Relaxed structures: KSnFBr2

Sheets with different numbers of (001) layers were taken from layered KSnFBr2, stacked as in the bulk. Indices refer to the conventional cell of the ordered crystal (P21/m). Each sheet stands free in vacuum, and its atoms and in-plane lattice relaxed.

A sheet of KSnFBr2 (P21/m), 1 layer, relaxed in HSE06+D3 (VASP):
10
Lattice="4.248 0 0 0 7.8377 0 0 0 19.1419" pbc="T T F"
Br 3.186 1.083 6.474
Sn 1.062 3.102 6.736
Br 3.186 4.972 7.717
F 1.062 2.441 8.697
K 1.062 7.491 8.805
K 3.186 2.916 10.337
F 3.186 0.129 10.445
Br 1.062 5.436 11.425
Sn 3.186 7.305 12.406
Br 1.062 1.487 12.668

A sheet of KSnFBr2 (P21/m), 1 layer, relaxed in rVV10 (our DFT code):
10
Lattice="4.2511 0 0 0 7.7562 0 0 0 19.1419" pbc="T T F"
Br 3.188 1.014 6.48
Sn 1.063 3.084 6.76
Br 3.188 4.994 7.761
F 1.063 2.398 8.76
K 1.063 7.43 8.818
K 3.188 2.869 10.324
F 3.188 0.145 10.382
Br 1.063 5.306 11.381
Sn 3.188 7.216 12.382
Br 1.063 1.529 12.662

A sheet of KSnFBr2 (P21/m), 1 layer, relaxed in r2SCAN+D3(BJ) (our DFT code):
10
Lattice="4.2146 0 0 0 7.7333 0 0 0 19.1419" pbc="T T F"
Br 3.161 1.054 6.563
Sn 1.054 3.091 6.764
Br 3.161 4.944 7.783
F 1.054 2.433 8.716
K 1.054 7.41 8.823
K 3.161 2.859 10.319
F 3.161 0.103 10.426
Br 1.054 5.325 11.359
Sn 3.161 7.178 12.378
Br 1.054 1.482 12.579

A sheet of KSnFBr2 (P21/m), 2 layers, relaxed in HSE06+D3 (VASP):
20
Lattice="4.2623 0 0 0 7.8861 0 0 0 27.1716" pbc="T T F"
Br 3.197 1.01 6.294
Sn 1.066 3.03 6.573
Br 3.197 4.891 7.545
F 1.066 2.356 8.53
K 1.066 7.444 8.573
F 3.197 0.013 10.205
K 3.197 2.813 10.176
Br 1.066 5.338 11.146
Sn 3.197 7.201 12.152
Br 1.066 1.293 12.455
Br 3.197 3.878 14.716
Sn 1.066 5.857 15.02
Br 3.197 7.72 16.026
K 1.066 2.358 16.996
F 1.066 5.158 16.967
F 3.197 2.815 18.642
K 3.197 5.614 18.599
Br 1.066 0.281 19.626
Sn 3.197 2.142 20.599
Br 1.066 4.162 20.878

A sheet of KSnFBr2 (P21/m), 2 layers, relaxed in rVV10 (our DFT code):
20
Lattice="4.2829 0 0 0 7.8076 0 0 0 27.1716" pbc="T T F"
Br 3.212 0.988 6.399
Sn 1.071 3.05 6.706
Br 3.212 4.947 7.698
F 1.071 2.343 8.698
K 1.071 7.418 8.675
F 3.212 0.07 10.22
K 3.212 2.79 10.265
Br 1.071 5.231 11.189
Sn 3.212 7.144 12.204
Br 1.071 1.355 12.561
Br 3.212 3.765 14.61
Sn 1.071 5.783 14.968
Br 3.212 7.696 15.983
K 1.071 2.33 16.906
F 1.071 5.05 16.951
F 3.212 2.777 18.474
K 3.212 5.509 18.496
Br 1.071 0.173 19.474
Sn 3.212 2.07 20.465
Br 1.071 4.132 20.773

A sheet of KSnFBr2 (P21/m), 2 layers, relaxed in r2SCAN+D3(BJ) (our DFT code):
20
Lattice="4.2332 0 0 0 7.7653 0 0 0 27.1716" pbc="T T F"
Br 3.175 0.996 6.461
Sn 1.058 3.03 6.687
Br 3.175 4.868 7.704
F 1.058 2.353 8.633
K 1.058 7.359 8.672
K 3.175 2.753 10.246
F 3.175 0.009 10.261
Br 1.058 5.217 11.16
Sn 3.175 7.063 12.196
Br 1.058 1.294 12.482
Br 3.175 3.799 14.69
Sn 1.058 5.794 14.976
Br 3.175 7.64 16.012
K 1.058 2.339 16.925
F 1.058 5.084 16.911
F 3.175 2.739 18.539
K 3.175 5.498 18.499
Br 1.058 0.224 19.468
Sn 3.175 2.062 20.484
Br 1.058 4.096 20.711
